Relaxed structures: GaSb

One point defect at a time was put into GaSb: Ga vacancy; Sb vacancy; Li interstitial. The perfect cell has 32 atoms. Its lattice was held, and the atoms relaxed.

A neutral Li interstitial in GaSb (F-43m), 32-atom cell, relaxed in PBE (VASP):
{"group": "I-43m", "cell": {"a": 12.435}, "sites": [["Ga", "8c", 0.1289, 0.1289, 0.1289], ["Ga", "24g", 0.1242, 0.3751, 0.3751], ["Li", "2a", 0, 0, 0], ["Sb", "8c", 0.2478, 0.2478, 0.7522], ["Sb", "12d", 0, 0.25, 0.5], ["Sb", "12e", 0, 0, 0.2504]]}
